Relaxed structures: Hf2GeSiO8

In Hf2GeSiO8, one Hf atom in 8 (site 1 of 2) was replaced by Zr, Nb or Er. All runs used one cell of 48 atoms, in which the atoms and the lattice relaxed.

Hf2GeSiO8 (Cmm2), relaxed in PBEsol:
{"group": "Cmm2", "cell": {"a": 6.428, "b": 6.473, "c": 6.051}, "sites": [["Ge", "2a", 0, 0, 0.5134], ["Hf", "2a", 0, 0, 0.9888], ["Hf", "2b", 0, 0.5, 0.2547], ["O", "4d", 0.1821, 0.5, 0.9651], ["O", "4d", 0.1956, 0.5, 0.5251], ["O", "4e", 0, 0.1853, 0.2725], ["O", "4e", 0, 0.2124, 0.7382], ["Si", "2b", 0, 0.5, 0.7415]]}

Zr substituting for Hf (site 1 of 2) in Hf2GeSiO8 (Cmm2), 1 in 8, relaxed in PBEsol:
{"group": "Fmm2", "cell": {"a": 12.863, "b": 12.945, "c": 12.111}, "sites": [["Ge", "4a", 0, 0, 0.2427], ["Ge", "4a", 0, 0, 0.7435], ["Ge", "8b", 0.25, 0.25, 0.2434], ["Hf", "4a", 0, 0, 0.0054], ["Hf", "8b", 0.25, 0.25, 0.0057], ["Hf", "8c", 0, 0.2499, 0.3726], ["Hf", "8d", 0.2499, 0, 0.8726], ["O", "8c", 0, 0.0927, 0.3625], ["O", "8c", 0, 0.0927, 0.8638], ["O", "8c", 0, 0.1063, 0.6318], ["O", "8c", 0, 0.1064, 0.1305], ["O", "8d", 0.1522, 0, 0.2373], ["O", "8d", 0.1523, 0, 0.7376], ["O", "8d", 0.1587, 0, 0.0174], ["O", "8d", 0.1595, 0, 0.5178], ["O", "16e", 0.091, 0.2495, 0.5175], ["O", "16e", 0.0978, 0.25, 0.2375], ["O", "16e", 0.2498, 0.1438, 0.131], ["O", "16e", 0.25, 0.1574, 0.3639], ["Si", "8c", 0, 0.25, 0.6293], ["Si", "8d", 0.2497, 0, 0.1293], ["Zr", "4a", 0, 0, 0.5054]]}

Zr substituting for Hf (site 1 of 2) in Hf2GeSiO8 (Cmm2), 1 in 8, relaxed in r2SCAN:
{"group": "Fmm2", "cell": {"a": 12.856, "b": 12.934, "c": 12.109}, "sites": [["Ge", "4a", 0, 0, 0.2427], ["Ge", "4a", 0, 0, 0.7436], ["Ge", "8b", 0.25, 0.25, 0.2435], ["Hf", "4a", 0, 0, 0.0056], ["Hf", "8b", 0.25, 0.25, 0.0059], ["Hf", "8c", 0, 0.2499, 0.3721], ["Hf", "8d", 0.2498, 0, 0.8721], ["O", "8c", 0, 0.0926, 0.8635], ["O", "8c", 0, 0.0926, 0.3619], ["O", "8c", 0, 0.1062, 0.1313], ["O", "8c", 0, 0.1062, 0.6328], ["O", "8d", 0.152, 0, 0.2368], ["O", "8d", 0.1521, 0, 0.7371], ["O", "8d", 0.1588, 0, 0.0176], ["O", "8d", 0.1598, 0, 0.518], ["O", "16e", 0.0909, 0.2494, 0.5176], ["O", "16e", 0.0981, 0.2499, 0.237], ["O", "16e", 0.2498, 0.1441, 0.1318], ["O", "16e", 0.25, 0.1575, 0.8635], ["Si", "8c", 0, 0.25, 0.6293], ["Si", "8d", 0.2496, 0, 0.1293], ["Zr", "4a", 0, 0, 0.5056]]}

Zr substituting for Hf (site 1 of 2) in Hf2GeSiO8 (Cmm2), 1 in 8, relaxed in HSE06:
{"group": "Fmm2", "cell": {"a": 12.854, "b": 12.929, "c": 12.092}, "sites": [["Ge", "4a", 0, 0, 0.2431], ["Ge", "4a", 0, 0, 0.7436], ["Ge", "8b", 0.25, 0.25, 0.2435], ["Hf", "4a", 0, 0, 0.0059], ["Hf", "8b", 0.25, 0.25, 0.0062], ["Hf", "8c", 0, 0.2499, 0.3717], ["Hf", "8d", 0.25, 0, 0.8717], ["O", "8c", 0, 0.0923, 0.3625], ["O", "8c", 0, 0.0924, 0.8635], ["O", "8c", 0, 0.1058, 0.6328], ["O", "8c", 0, 0.1058, 0.1319], ["O", "8d", 0.1522, 0, 0.2365], ["O", "8d", 0.1522, 0, 0.7368], ["O", "8d", 0.1591, 0, 0.0175], ["O", "8d", 0.1597, 0, 0.5179], ["O", "16e", 0.0907, 0.2497, 0.5175], ["O", "16e", 0.0979, 0.25, 0.2367], ["O", "16e", 0.2499, 0.1444, 0.1322], ["O", "16e", 0.25, 0.1577, 0.3635], ["Si", "8c", 0, 0.2499, 0.1292], ["Si", "8d", 0.2498, 0, 0.1292], ["Zr", "4a", 0, 0, 0.5061]]}

Nb substituting for Hf (site 1 of 2) in Hf2GeSiO8 (Cmm2), 1 in 8, spin-polarized, relaxed in PBEsol:
{"group": "Fmm2", "cell": {"a": 12.822, "b": 12.919, "c": 12.117}, "sites": [["Ge", "4a", 0, 0, 0.2422], ["Ge", "4a", 0, 0, 0.7428], ["Ge", "8b", 0.25, 0.25, 0.243], ["Hf", "4a", 0, 0, 0.0055], ["Hf", "8b", 0.25, 0.25, 0.0054], ["Hf", "8c", 0, 0.2492, 0.3744], ["Hf", "8d", 0.25, 0, 0.3717], ["Nb", "4a", 0, 0, 0.5026], ["O", "8c", 0, 0.0917, 0.3652], ["O", "8c", 0, 0.0931, 0.8649], ["O", "8c", 0, 0.1031, 0.6304], ["O", "8c", 0, 0.1066, 0.1304], ["O", "8d", 0.1526, 0, 0.2367], ["O", "8d", 0.1531, 0, 0.7375], ["O", "8d", 0.1548, 0, 0.517], ["O", "8d", 0.1608, 0, 0.017], ["O", "16e", 0.0913, 0.2497, 0.0184], ["O", "16e", 0.0976, 0.2493, 0.7377], ["O", "16e", 0.2488, 0.1574, 0.3637], ["O", "16e", 0.2494, 0.1435, 0.6305], ["Si", "8c", 0, 0.2492, 0.6295], ["Si", "8d", 0.2496, 0, 0.6297]]}

Nb substituting for Hf (site 1 of 2) in Hf2GeSiO8 (Cmm2), 1 in 8, spin-polarized, relaxed in r2SCAN:
{"group": "Fmm2", "cell": {"a": 12.812, "b": 12.906, "c": 12.116}, "sites": [["Ge", "4a", 0, 0, 0.242], ["Ge", "4a", 0, 0, 0.7429], ["Ge", "8b", 0.25, 0.25, 0.2432], ["Hf", "4a", 0, 0, 0.0058], ["Hf", "8b", 0.25, 0.25, 0.0057], ["Hf", "8c", 0, 0.2491, 0.3737], ["Hf", "8d", 0.2498, 0, 0.3713], ["Nb", "4a", 0, 0, 0.5028], ["O", "8c", 0, 0.0917, 0.3632], ["O", "8c", 0, 0.0928, 0.8643], ["O", "8c", 0, 0.1033, 0.6324], ["O", "8c", 0, 0.1063, 0.1312], ["O", "8d", 0.1521, 0, 0.2361], ["O", "8d", 0.153, 0, 0.7372], ["O", "8d", 0.1551, 0, 0.5174], ["O", "8d", 0.1609, 0, 0.0171], ["O", "16e", 0.0911, 0.2499, 0.5185], ["O", "16e", 0.098, 0.2494, 0.7373], ["O", "16e", 0.2488, 0.1575, 0.3634], ["O", "16e", 0.2496, 0.1437, 0.6314], ["Si", "8c", 0, 0.2486, 0.6296], ["Si", "8d", 0.2497, 0, 0.6297]]}

Nb substituting for Hf (site 1 of 2) in Hf2GeSiO8 (Cmm2), 1 in 8, spin-polarized, relaxed in HSE06:
{"group": "Fmm2", "cell": {"a": 12.809, "b": 12.9, "c": 12.097}, "sites": [["Ge", "4a", 0, 0, 0.2424], ["Ge", "4a", 0, 0, 0.7428], ["Ge", "8b", 0.25, 0.25, 0.2433], ["Hf", "4a", 0, 0, 0.0061], ["Hf", "8b", 0.25, 0.25, 0.006], ["Hf", "8c", 0, 0.2491, 0.3732], ["Hf", "8d", 0.2494, 0, 0.371], ["Nb", "4a", 0, 0, 0.5033], ["O", "8c", 0, 0.0914, 0.3637], ["O", "8c", 0, 0.0926, 0.8641], ["O", "8c", 0, 0.1031, 0.6324], ["O", "8c", 0, 0.1059, 0.1318], ["O", "8d", 0.1521, 0, 0.2358], ["O", "8d", 0.1531, 0, 0.737], ["O", "8d", 0.1549, 0, 0.5173], ["O", "8d", 0.1612, 0, 0.0171], ["O", "16e", 0.0909, 0.25, 0.0183], ["O", "16e", 0.0978, 0.2494, 0.7369], ["O", "16e", 0.2488, 0.1577, 0.3634], ["O", "16e", 0.2496, 0.1439, 0.6318], ["Si", "8c", 0, 0.2485, 0.6294], ["Si", "8d", 0.2495, 0, 0.6297]]}

Er substituting for Hf (site 1 of 2) in Hf2GeSiO8 (Cmm2), 1 in 8, spin-polarized, relaxed in r2SCAN:
{"group": "Fmm2", "cell": {"a": 12.908, "b": 12.923, "c": 12.161}, "sites": [["Er", "4a", 0, 0, 0.5028], ["Ge", "4a", 0, 0, 0.2404], ["Ge", "4a", 0, 0, 0.7444], ["Ge", "8b", 0.25, 0.25, 0.244], ["Hf", "4a", 0, 0, 0.0043], ["Hf", "8b", 0.25, 0.25, 0.0062], ["Hf", "8c", 0, 0.2487, 0.3726], ["Hf", "8d", 0.2496, 0, 0.3723], ["O", "8c", 0, 0.0931, 0.8641], ["O", "8c", 0, 0.0945, 0.3539], ["O", "8c", 0, 0.1074, 0.1293], ["O", "8c", 0, 0.1079, 0.6393], ["O", "8d", 0.1524, 0, 0.7371], ["O", "8d", 0.1528, 0, 0.2356], ["O", "8d", 0.1572, 0, 0.0177], ["O", "8d", 0.1647, 0, 0.5187], ["O", "16e", 0.0909, 0.2465, 0.5181], ["O", "16e", 0.0986, 0.25, 0.7374], ["O", "16e", 0.2488, 0.1447, 0.1326], ["O", "16e", 0.2495, 0.1576, 0.8638], ["Si", "8c", 0, 0.248, 0.6302], ["Si", "8d", 0.2487, 0, 0.1293]]}
